CsMn2P6O18 (P-1)

The starting structure is Materials Project mp-1213081.

VASP relaxed the atoms and the lattice in PBE+U, with PBE PAW potentials (O, P, Mn_pv, Cs_sv), a 520 eV cutoff, Gaussian smearing of 0.05 eV, U = 3.9 eV on Mn d and 5×3×3 k-points along the computed cell's own vectors. r2SCAN was run once at that geometry, with no U, from the same starting spins. The spins are collinear and spin–orbit coupling is left out, so no moment has an orbital part. An atom's moment is the part within a sphere round it, so the atoms' moments needn't add up to the cell's. In a test, such moments on V to Ni lay typically 0.2 to 0.4 μB from measured ordered moments. In a test, a search of spin orders like the one below ended with antiparallel spins for three in four known antiferromagnets, and with parallel ones for seven in eight ferromagnets.

Computing times, on virtual CPUs of a shared server
Method | k-points | Work | Runs | Total CPU time
PBE+U (VASP) | 5×3×3 | 1 cell of 27 atoms, relaxed | 3 | 2.1 h
r2SCAN (VASP) | 5×3×3 | 1 cell of 27 atoms, fixed geometry | 1 | 90 min
A total includes any relaxation, mostly from another method's geometry, and further runs for band edges, spin states, other properties or references, whose cells and meshes can differ.

The PBE+U formation energy is against the pure elements, each relaxed by the same method but with no U on Mn. It includes the fitted corrections of Wang et al. (2021) that the Materials Project uses: −0.687 eV for each O and −1.668 eV for each Mn. In a test on known compounds, such values lay typically 0.05 eV per atom from measured enthalpies, and over 0.18 in one case of ten. It doesn't show whether the crystal is stable against other compounds.

The crystal is triclinic (P-1). Its 27-atom cell in JSON:
{"lattice_angstrom": [[5.3116, -0.0293, -0.0106], [2.4346, 8.7599, -0.0164], [2.5172, -0.5885, 8.9124]], "species": ["O", "O", "O", "O", "O", "O", "O", "O", "O", "O", "O", "O", "O", "O", "O", "O", "O", "O", "P", "P", "P", "P", "P", "P", "Mn", "Mn", "Cs"], "fractional": [[0.8372, 0.3894, 0.0955], [0.1628, 0.6106, 0.9045], [0.1983, 0.8805, 0.6098], [0.8017, 0.1195, 0.3902], [0.8603, 0.3901, 0.367], [0.1397, 0.6099, 0.633], [0.8022, 0.632, 0.2471], [0.1978, 0.368, 0.7529], [0.307, 0.6852, 0.3872], [0.693, 0.3148, 0.6128], [0.7495, 0.5648, 0.8321], [0.2505, 0.4352, 0.1679], [0.1867, 0.1926, 0.4716], [0.8133, 0.8074, 0.5284], [0.5609, 0.2992, 0.8924], [0.4391, 0.7008, 0.1076], [0.4882, 0.0988, 0.7271], [0.5118, 0.9012, 0.2729], [0.9468, 0.4529, 0.2069], [0.0532, 0.5471, 0.7931], [0.0939, 0.7656, 0.5456], [0.9061, 0.2344, 0.4544], [0.4929, 0.2606, 0.7501], [0.5071, 0.7394, 0.2499], [0.5, 0.5, 0.0], [0.5, 0.0, 0.5], [0.0, 0.0, 0.0]]}

Spin moments in μB, in the same order of atoms:
PBE+U: 0.03 0.03 0.01 0.01 0.00 0.00 0.00 0.00 0.00 0.00 −0.02 −0.02 0.01 0.01 −0.02 −0.02 0.00 0.00 0.01 0.01 0.01 0.01 0.01 0.01 3.93 4.64 0.00
r2SCAN: 0.04 0.04 0.02 0.02 0.00 0.00 0.00 0.00 0.00 0.00 0.00 0.00 0.02 0.02 −0.01 −0.01 0.00 0.00 0.01 0.01 0.01 0.01 0.01 0.01 3.86 4.54 0.00

Property | Method and value
Net spin moment of the 27-atom cell | PBE+U gives 9.00 μB, r2SCAN gives 9.00 μB
Formation energy | PBE+U gives −2.602 eV/atom
Volume | PBE+U gives 15.39 Å³ per atom

In PBE+U the state given has parallel spins, and a gap at the computed k-points. Its spins started with sizes of 5 μB on Mn. The crystal was first relaxed from a start with parallel spins, and one other pattern of signs was then tried at that geometry. The first state is the one given. The other had antiparallel spins that don't cancel, with a net moment of 1.00 μB for this cell, and lay 14 meV per atom of Mn above it. An order that wasn't tried may lie lower. The relaxation kept the symmetry of the atoms and their starting spins. Any distortions of under 0.02 Å were then averaged out.